Computed properties of Sc2HfIr2 (P-3m1)

The starting structure is a calculated one from the Alexandria database (agm005939711).

How was it computed?
Our DFT code relaxed the cell in r2SCAN, with our DFT code's soft PAW datasets, plane waves to 500 eV, Gaussian smearing of 0.1 eV. A copy was also relaxed with the hybrid HSE06 (our DFT code) and PBEsol (our DFT code).

Computing times, on virtual CPUs of a shared AMD EPYC server
Method | k-points | One run
r2SCAN (our DFT code) | 10×10×7 | 41 s on 1 CPU
r2SCAN (VASP) | 10×10×7 | not given
PBEsol (our DFT code) | 10×10×7 | 33 s on 1 CPU
LAK (VASP) | 10×10×7 | not given
HSE06 (our DFT code) | 8×8×6 | 45 s on 4 CPUs
HSE12s (our DFT code) | 8×8×6 | 51 s on 4 CPUs
One run is the wall time to compute the 5-atom cell from scratch, at fixed geometry with those k-points, plus any analysis of its bands, orbitals and charges, which differs between methods.

HSE06 tends to make a metal's bands too wide and its moments too large, so a GGA is often nearer to measurement. The density of states is a broadened average over interpolated bands, and can be 20% or more from the value at the Fermi level itself. The k-mesh alone can make changes of about 3% in the density of states, so its trend here is hardly resolved.

Where are the atoms?
data_Sc2HfIr2
_symmetry_space_group_name_H-M 'P-3m1'
_symmetry_Int_Tables_number 164
_cell_length_a 4.475
_cell_length_b 4.475
_cell_length_c 5.68
_cell_angle_alpha 90
_cell_angle_beta 90
_cell_angle_gamma 120
loop_
_atom_site_label
_atom_site_fract_x
_atom_site_fract_y
_atom_site_fract_z
Sc1 0.3333 0.6667 0.3452
Hf1 0 0 0
Ir1 0.6667 0.3333 0.1598

What does the calculation predict?
Property | Method and value
Formation energy (eV/atom) | r2SCAN gives −0.958, HSE06 gives −0.999, PBEsol gives −0.819
Volume per atom (Å³) | r2SCAN gives 19.70, HSE06 gives 19.71, PBEsol gives 19.31
Bulk modulus (GPa) | HSE06 gives 144, PBEsol gives 146
Density of states at E_F (states/eV per atom) | r2SCAN gives 0.55, HSE06 gives 0.49, PBEsol gives 0.59
Shear modulus (GPa) | HSE06 gives 56, PBEsol gives 56
Debye temperature from elasticity (K) | HSE06 gives 279, PBEsol gives 279

It has no band gap in r2SCAN. It has none in HSE06 or HSE12s either.

What is known of its stability?
At 0 K, r2SCAN finds no imaginary vibration at the zone centre.